Monoclinic Ba6PdN from first principles

The starting structure is a calculated one from the Alexandria database (agm005792852).

How was it computed?
The DFT code relaxed the cell in r2SCAN, with the DFT code's soft PAW datasets, plane waves to 500 eV, Gaussian smearing of 0.1 eV. A copy was also relaxed with PBEsol, the machine-learned potential PET-OMAD-S and the hybrid HSE06.

Computing times, on virtual CPUs of a shared AMD EPYC server
Method | k-points | One run
r2SCAN | 6×6×6 | 2.7 min on 1 CPU
PBEsol | 6×6×6 | 82 s on 1 CPU
r2SCAN+rVV10 | 6×6×6 | 74 s on 2 CPUs
HSE06 | 6×6×6 | 58 s on 12 CPUs
PET-OMAD-S | n/a | under 1 s on 1 CPU
One run is the wall time to compute the 8-atom cell from scratch, at fixed geometry with those k-points, plus any analysis of its bands, orbitals and charges, which differs between methods.

HSE06 tends to make a metal's bands too wide and its moments too large, so a GGA is often nearer to measurement. The density of states is a broadened average over interpolated bands, and can be 20% or more from the value at the Fermi level itself. The k-mesh alone can make changes of about 3% in the density of states, so its trend here is hardly resolved.

Where are the atoms?
The crystal is monoclinic, C2/m (No. 12), with a = 7.663 Å, b = 13.642 Å, c = 7.528 Å, β = 108.7°. Its sites are N 2d (0, 1/2, 1/2); Pd 2a (0, 0, 0); Ba 4i (0.262, 0, 0.718), 8j (0.284, 0.1421, 0.264).

What does the calculation predict?
Property | Method and value
Formation energy (eV/atom) | r2SCAN gives −0.337, PBEsol gives −0.297, PET-OMAD-S gives −0.265, HSE06 gives −0.300
Bulk modulus (GPa) | PBEsol gives 14, PET-OMAD-S gives 13
Density of states within 0.4 eV of E_F (states/eV per atom) | r2SCAN gives 0.96, PBEsol gives 1.06, HSE06 gives 0.80
Shear modulus (GPa) | PBEsol gives 8, PET-OMAD-S gives 8

What is known of its stability?
At 0 K, PBEsol finds no imaginary vibration at the zone centre.